Relaxed structures: Hf5Te4

The amount of La in Hf5Te4 was varied, by putting it in place of one Hf atom (13-fold site) in cells of 27, 18 and 9 atoms. In each cell the atoms and the lattice relaxed.

Hf5Te4 (I4/m), relaxed in HSE12s:
{"group": "I4/m", "cell": {"a": 10.769, "c": 3.74}, "sites": [["Hf", "2a", 0, 0, 0], ["Hf", "8h", 0.133, 0.192, 0.5], ["Te", "8h", 0.0512, 0.7168, 0]]}

La substituting for Hf (13-fold site) in Hf5Te4 (I4/m), 6.67% La, relaxed in r2SCAN:
27
Lattice="-5.4329 5.3999 -5.7978 -5.4329 5.3999 5.7978 5.4168 5.3839 -5.7978" pbc="T T T"
Te -3.118 10.309 -7.877
Te 0.657 7.792 -7.777
Te -2.48 5.873 -5.798
La -1.489 8.738 -5.798
Hf -2.1 12.217 -5.798
Te -4.874 13.105 -5.798
Hf -3.349 3.948 -3.899
Hf 3.392 6.838 -3.932
Hf -6.845 14.134 -3.912
Hf -4.088 7.394 -3.798
Te 0.657 7.792 -3.819
Te -3.118 10.309 -3.718
Hf 1.345 1.994 -2
Hf -5.429 5.425 -2.031
Te -2.365 5.953 -1.94
Te -6.035 8.446 -1.917
Hf -1.412 8.734 -1.886
Hf -8.782 9.348 -1.899
Hf -2.04 12.238 -1.866
Te -0.501 3.078 0
Hf -3.283 3.983 0
Hf -4.071 7.37 0
Te -3.074 10.191 0
Hf -0.038 10.756 0
Te -2.365 5.953 1.94
Te -6.035 8.446 1.917
Hf -5.429 5.425 2.031

La substituting for Hf (13-fold site) in Hf5Te4 (I4/m), 6.67% La, relaxed in PBEsol:
27
Lattice="-5.3629 5.3587 -5.6841 -5.3629 5.3587 5.6841 5.3453 5.3411 -5.6841" pbc="T T T"
Te -3.134 10.24 -7.716
Te 0.619 7.687 -7.616
Te -2.392 5.811 -5.684
La -1.495 8.68 -5.684
Hf -2.078 12.116 -5.684
Te -4.826 12.982 -5.684
Hf -3.311 3.914 -3.808
Hf 3.347 6.787 -3.84
Te 0.619 7.687 -3.752
Hf -6.78 14.027 -3.829
Hf -4.002 7.345 -3.728
Te -3.134 10.24 -3.652
Hf 1.361 1.987 -1.956
Hf -5.359 5.378 -1.967
Te -2.292 5.89 -1.902
Te -5.937 8.407 -1.875
Hf -1.417 8.668 -1.855
Hf -8.674 9.273 -1.876
Hf -2.016 12.146 -1.844
Te -0.489 3.076 0
Hf -3.255 3.95 0
Hf -3.98 7.334 0
Te -3.068 10.142 0
Hf -0.027 10.678 0
Te -2.292 5.89 1.902
Te -5.937 8.407 1.875
Hf -5.359 5.378 1.967

La substituting for Hf (13-fold site) in Hf5Te4 (I4/m), 6.67% La, relaxed in HSE12s:
27
Lattice="-5.4656 5.4243 -5.6889 -5.4656 5.4243 5.6889 5.4685 5.4275 -5.6889" pbc="T T T"
Te -3.111 10.376 -7.727
Te 0.658 7.846 -7.644
Te -2.498 5.918 -5.689
La -1.482 8.778 -5.689
Hf -2.107 12.295 -5.689
Te -4.887 13.166 -5.689
Hf 3.399 6.904 -3.86
Hf -6.903 14.168 -3.862
Hf -3.341 3.945 -3.834
Hf -4.079 7.484 -3.722
Te 0.658 7.846 -3.733
Te -3.111 10.376 -3.651
Hf 1.387 2.06 -1.967
Hf -5.459 5.449 -2.032
Te -2.386 5.963 -1.91
Te -6.056 8.48 -1.88
Hf -8.807 9.37 -1.855
Hf -1.437 8.743 -1.826
Hf -2.067 12.329 -1.829
Te -0.501 3.097 0
Hf -3.301 3.986 0
Hf -4.054 7.445 0
Te -3.084 10.273 0
Hf -0.014 10.826 0
Te -2.386 5.963 1.91
Te -6.056 8.48 1.88
Hf -5.459 5.449 2.032

La substituting for Hf (13-fold site) in Hf5Te4 (I4/m), 6.67% La, relaxed in HSE06:
27
Lattice="-5.4791 5.4369 -5.6583 -5.4791 5.4369 5.6583 5.4735 5.4315 -5.6583" pbc="T T T"
Te -3.125 10.397 -7.687
Te 0.644 7.855 -7.606
Te -2.496 5.933 -5.658
La -1.491 8.8 -5.658
Hf -2.121 12.316 -5.658
Te -4.906 13.176 -5.658
Hf -6.931 14.192 -3.857
Hf -3.341 3.946 -3.818
Hf 3.389 6.919 -3.843
Hf -4.087 7.502 -3.702
Te 0.644 7.855 -3.711
Te -3.125 10.397 -3.629
Hf 1.392 2.065 -1.956
Hf -5.472 5.461 -2.045
Te -2.392 5.969 -1.903
Te -6.066 8.5 -1.871
Hf -1.452 8.755 -1.801
Hf -8.82 9.383 -1.84
Hf -2.09 12.356 -1.815
Te -0.5 3.112 0
Hf -3.308 3.989 0
Hf -4.063 7.457 0
Te -3.112 10.297 0
Hf -0.02 10.845 0
Te -2.392 5.969 1.903
Te -6.066 8.5 1.871
Hf -5.472 5.461 2.045

La substituting for Hf (13-fold site) in Hf5Te4 (I4/m), 10% La, relaxed in r2SCAN:
18
Lattice="-0.0094 -0.0055 7.8065 -5.5128 -5.4099 -1.9411 5.4771 -5.3773 1.9489" pbc="T T T"
Te -0.583 -7.725 0.016
Hf -3.354 -6.848 0.062
Hf -1.383 -2.035 1.935
Hf 1.322 -8.767 2.019
Te 2.37 -5.881 2.048
Te -2.441 -4.803 1.965
Hf 5.442 -5.374 2.067
Hf -0.03 -10.769 3.806
Te 0.653 -3.013 3.819
Te -0.636 -7.703 3.906
Hf -3.403 -6.87 3.854
Hf 3.422 -3.892 3.893
Te 2.387 -5.882 5.749
Hf 1.211 -8.873 5.819
Te -2.588 -4.975 5.863
La -1.478 -2.145 5.859
Hf 3.456 -3.944 7.815
Te 0.709 -3.01 7.879

La substituting for Hf (13-fold site) in Hf5Te4 (I4/m), 10% La, relaxed in PBEsol:
18
Lattice="-0.004 -0.0013 7.653 -5.3996 -5.3667 -1.9096 5.3858 -5.3539 1.9113" pbc="T T T"
Te -0.526 -7.662 0.001
Hf -3.288 -6.803 0.037
Te -2.325 -4.816 1.918
Hf -1.405 -2.028 1.906
Hf 1.358 -8.717 1.982
Te 2.276 -5.829 2.009
Hf 5.366 -5.352 2
Hf -0.006 -10.704 3.748
Te -0.59 -7.64 3.83
Hf -3.335 -6.818 3.794
Hf 3.373 -3.882 3.809
Te 0.624 -3.021 3.753
Te 2.29 -5.819 5.637
Hf 1.299 -8.775 5.682
Te -2.451 -4.938 5.738
La -1.476 -2.089 5.741
Hf 3.386 -3.929 7.669
Te 0.657 -3.029 7.723

La substituting for Hf (13-fold site) in Hf5Te4 (I4/m), 10% La, relaxed in HSE12s:
18
Lattice="-0.0068 -0.0035 7.6921 -5.5503 -5.4458 -1.916 5.4855 -5.3826 1.9208" pbc="T T T"
Te -0.592 -7.766 0.008
Hf -3.375 -6.908 0.036
Te -2.474 -4.869 1.926
Hf -1.438 -2.101 1.911
Hf 1.329 -8.745 2.007
Te 2.378 -5.882 2.016
Hf 5.461 -5.381 2.065
Hf -0.057 -10.811 3.721
Te -0.666 -7.73 3.849
Hf -3.437 -6.919 3.819
Hf 3.414 -3.888 3.836
Te 0.646 -3.017 3.759
Hf 1.246 -8.839 5.705
Te 2.388 -5.883 5.671
Te -2.62 -4.985 5.774
La -1.487 -2.168 5.773
Hf 3.444 -3.941 7.701
Te 0.685 -3.035 7.771

La substituting for Hf (13-fold site) in Hf5Te4 (I4/m), 10% La, relaxed in HSE06:
18
Lattice="-0.0049 -0.0025 7.6217 -5.5475 -5.454 -1.9005 5.5179 -5.426 1.9039" pbc="T T T"
Te -0.549 -7.81 0.004
Hf -3.337 -6.947 0.024
Te -2.453 -4.899 1.901
Hf -1.452 -2.109 1.895
Hf 1.373 -8.788 2
Te 2.393 -5.91 1.998
Hf 5.5 -5.425 2.088
Hf -0.025 -10.866 3.648
Te 0.648 -3.03 3.729
Te -0.638 -7.763 3.814
Hf -3.405 -6.94 3.79
Hf 3.413 -3.908 3.802
Hf 1.288 -8.895 5.632
Te 2.4 -5.916 5.621
Te -2.594 -4.986 5.722
La -1.485 -2.152 5.722
Hf 3.448 -3.968 7.632
Te 0.685 -3.056 7.695

La substituting for Hf (13-fold site) in Hf5Te4 (I4/m), 20% La, relaxed in r2SCAN:
9
Lattice="0 0 3.9583 5.1702 6.1587 1.9792 -5.0079 5.9866 1.9792" pbc="T T T"
Hf 1.285 1.662 1.979
Te -0.221 3.209 3.958
Hf -2.881 4.393 3.958
Hf 3.317 7.951 3.958
Te 0.706 9.133 3.958
Hf 0.142 12.063 3.958
Te 2.175 6.134 5.938
Te -1.957 6.366 5.938
La -1.754 9.815 5.938

La substituting for Hf (13-fold site) in Hf5Te4 (I4/m), 20% La, relaxed in PBEsol:
9
Lattice="0 0 3.8896 5.0523 6.0203 1.9448 -4.9591 5.907 1.9448" pbc="T T T"
Hf 1.29 1.651 1.945
Te -0.217 3.195 3.89
Hf -2.869 4.331 3.89
Hf 3.22 7.781 3.89
Te 0.611 8.91 3.89
Hf 0.067 11.843 3.89
Te 2.047 5.993 5.834
Te -1.906 6.271 5.834
La -1.776 9.662 5.834

La substituting for Hf (13-fold site) in Hf5Te4 (I4/m), 20% La, relaxed in HSE12s:
9
Lattice="0 0 3.945 5.1731 6.1589 1.9725 -5.0064 5.9832 1.9725" pbc="T T T"
Hf 1.293 1.675 1.973
Te -0.221 3.203 3.945
Hf -2.869 4.381 3.945
Hf 3.314 7.952 3.945
Te 0.709 9.13 3.945
Hf 0.139 12.055 3.945
Te 2.174 6.132 5.918
Te -1.97 6.361 5.918
La -1.736 9.823 5.918

La substituting for Hf (13-fold site) in Hf5Te4 (I4/m), 20% La, relaxed in HSE06:
9
Lattice="0 0 3.9377 5.1663 6.1395 1.9689 -5.0162 5.9781 1.9689" pbc="T T T"
Hf 1.286 1.672 1.969
Te -0.223 3.208 3.938
Hf -2.875 4.373 3.938
Hf 3.306 7.935 3.938
Te 0.693 9.1 3.938
Hf 0.121 12.029 3.938
Te 2.165 6.111 5.907
Te -1.977 6.355 5.907
La -1.746 9.805 5.907
